Computed properties of Mg2GeCoO4 (R3m)

This crystal was derived from Mg2CdZnO4 (R3m; itself made from ZnO by substitution) by replacing Cd by Ge, then replacing Zn by Co.

The geometry is from PBE (our DFT code, 420 eV cutoff) under symmetry constraints. Single-point runs followed with AM05 (VASP). Values from the machine-learned potential SevenNet-l3i5 follow a separate relaxation.

Computing times, on virtual CPUs of a shared Intel Xeon (Granite Rapids) server
Method | k-points | One run
PBE (our DFT code) | 13×13×13 | 1.8 min on 6 CPUs
AM05 (VASP) | 13×13×13 | not given
HSE06 (our DFT code) | 7×7×7 | 2.2 min on 8 CPUs
SevenNet-l3i5 | n/a | under 1 s on 1 CPU
One run is the wall time to compute the 8-atom cell from scratch, at fixed geometry with those k-points, plus any analysis of its bands, orbitals and charges, which differs between methods.

A machine-learned potential finds that this structure, once disturbed, distorts and gains at least 114 meV per atom. The density of states is a broadened average over interpolated bands, and can be 20% or more from the value at the Fermi level itself. PBE often misses the gap of magnetic compounds like this one. Bulk Mg2GeCoO4 was computed with parallel spins. At its relaxed geometry under PBE, the lower of two antiparallel starts ends within 15 meV per magnetic atom, so the true order is left open.

The crystal is trigonal, R3m (No. 160, hexagonal axes), with a = 3.062 Å, c = 31.059 Å. Its sites are O 3a (0, 0, 0.6215), 3a (0, 0, 0.8775), 3a (0, 0, 0.1339), 3a (0, 0, 0.3672); Mg 3a (0, 0, 0.2503), 3a (0, 0, 0.5049); Co 3a (0, 0, 0.9948); Ge 3a (0, 0, 0.7499).

Formation energy (eV/atom): PBE gives −1.591
Spin moment per atom (μB): PBE gives 0.38, AM05 gives 0.38
Volume per atom (Å³): PBE gives 10.51, SevenNet-l3i5 gives 10.46
Density of states at E_F (states/eV per atom): PBE gives 0.37, AM05 gives 0.47

It has no band gap in PBE, and the states at the Fermi level are mainly Co d.

At 0 K, SevenNet-l3i5 finds it unstable, with imaginary vibration at the zone centre (down to 83i cm⁻¹).